LuMn6Pb6 (P6/mmm)

The starting structure is that of TmFe6Sn6 (P6/mmm), with Fe replaced by Mn, Sn replaced by Pb, and Tm replaced by Lu.

VASP relaxed the atoms and the lattice in PBE, with PBE PAW potentials (Mn_pv, Lu_3, Pb_d), a 520 eV cutoff, Gaussian smearing of 0.1 eV and 6×6×3 k-points along the computed cell's own vectors. The spins are collinear and spin–orbit coupling is left out, so no moment has an orbital part. An atom's moment is the part within a sphere round it, so the atoms' moments needn't add up to the cell's. In a test, such moments on V to Ni lay typically 0.2 to 0.4 μB from measured ordered moments. In a test, a search of spin orders like the one below ended with antiparallel spins for three in four known antiferromagnets, and with parallel ones for seven in eight ferromagnets.

Computing times, on virtual CPUs of a shared server
Method | k-points | Work | Runs | Total CPU time
PBE (VASP) | 6×6×3 | 1 cell of 13 atoms, relaxed | 5 | 4.5 h
A total includes any relaxation, mostly from another method's geometry, and further runs for band edges, spin states, other properties or references, whose cells and meshes can differ.

The PBE formation energy is against the pure elements, each relaxed by the same method, and has no fitted corrections. In a test on known compounds, such values lay typically 0.05 eV per atom from measured enthalpies, and over 0.18 in one case of ten.

Property | Method and value
Net spin moment of the 13-atom cell | PBE gives 18.79 μB
Formation energy | PBE gives 0.253 eV/atom
Volume | PBE gives 20.70 Å³ per atom

In PBE the state given has parallel spins, and no gap or one of under 0.1 eV. Its spins started with sizes of 4 μB on Mn. The crystal was first relaxed from a start with parallel spins, and two other patterns of signs were then tried at that geometry. The first state is the one given. The nearest other had antiparallel spins that cancel, and lay 5 meV per atom of Mn above it. So small a difference leaves the true order open. The relaxation kept the symmetry of the atoms and their starting spins. Any distortions of under 0.02 Å were then averaged out.

As the formation energy is positive, the crystal is unstable against its elements in this method.

The crystal is hexagonal (P6/mmm). Its 13-atom cell in fractional coordinates:
a, b, c = 5.705, 5.705, 9.549 Å; α, β, γ = 90°, 90°, 120°
Mn 0.5 0 0.7563
Mn 0 0.5 0.7563
Mn 0.5 0.5 0.7563
Mn 0.5 0 0.2437
Mn 0 0.5 0.2437
Mn 0.5 0.5 0.2437
Lu 0 0 0
Pb 0.3333 0.6667 0
Pb 0.6667 0.3333 0
Pb 0.3333 0.6667 0.5
Pb 0.6667 0.3333 0.5
Pb 0 0 0.6747
Pb 0 0 0.3253

Spin moments in μB, in the same order of atoms:
PBE: 3.27 3.27 3.27 3.27 3.27 3.27 −0.32 −0.11 −0.11 −0.09 −0.09 −0.11 −0.11